Relaxed structures: Sn2GeSi3N8

One point defect at a time was put into Sn2GeSi3N8: Ge-on-Si antisite (site 1 of 2); Ge-on-Sn antisite. The perfect cell has 28 atoms. Its lattice was held, and the atoms relaxed.

A neutral Ge-on-Si antisite (site 1 of 2) in Sn2GeSi3N8 (C2), 28-atom cell, relaxed in PBE (VASP):
28
Lattice="4.8088 0 -4.8448 0 -6.9237 0 -4.9123 0 -4.9489" pbc="T T T"
Ge -0.12 -1.065 -9.755
N -0.956 -6.865 -8.542
N -1.296 -3.478 -8.173
Si 0.432 -3.477 -7.833
Si -2.491 -2.463 -7.38
Si 2.322 -5.887 -7.313
Si -0.607 -0.008 -6.837
N 1.135 -6.916 -6.502
N -1.484 -1.451 -6.32
N 0.787 -3.4 -6.138
N -1.167 -5.529 -5.969
N 3.71 -2.07 -5.939
Sn -3.122 -5.153 -5.528
Sn 1.739 -1.709 -5.543
Ge -0.048 -4.492 -4.906
Sn 3.062 -5.162 -4.259
Sn -1.862 -1.713 -4.313
N -3.808 -2.084 -3.853
N 1.1 -5.46 -3.84
N -0.896 -3.393 -3.672
N -3.494 -4.894 -3.524
N 1.428 -1.518 -3.528
N -1.35 -6.922 -3.312
Ge 0.483 -0.021 -2.934
Si -0.528 -3.471 -1.968
N 1.213 -3.465 -1.612
N -1.419 -4.907 -1.435
N 0.874 -6.879 -1.135

A neutral Ge-on-Sn antisite in Sn2GeSi3N8 (C2), 28-atom cell, relaxed in PBE (VASP):
28
Lattice="4.8088 0 -4.8448 0 -6.9237 0 -4.9123 0 -4.9489" pbc="T T T"
N -0.874 -6.846 -8.538
N 1.346 -4.916 -8.328
N -1.29 -3.482 -8.117
Si 0.462 -3.447 -7.812
Si 2.365 -5.96 -7.286
Si -0.559 -0.037 -6.822
N 1.202 -0.152 -6.471
N -1.539 -1.419 -6.334
N 3.349 -4.916 -6.236
N 0.812 -3.251 -6.09
N -1.123 -5.53 -5.952
N 3.549 -2.085 -5.863
Sn -3.133 -5.167 -5.555
Ge 1.736 -1.716 -5.506
Ge -0.022 -4.446 -4.885
Ge 4.764 -1.055 -4.866
Sn -1.855 -1.701 -4.318
Sn 3.062 -5.169 -4.204
N -3.818 -2.103 -3.936
N 1.083 -5.521 -3.841
N -0.904 -3.378 -3.649
N 1.437 -1.439 -3.634
N -1.243 -0.029 -3.28
Si 0.512 -0.019 -3.011
Si 2.388 -2.431 -2.465
Si -0.61 -3.465 -1.932
N 1.159 -3.444 -1.645
N 0.823 -6.885 -1.279
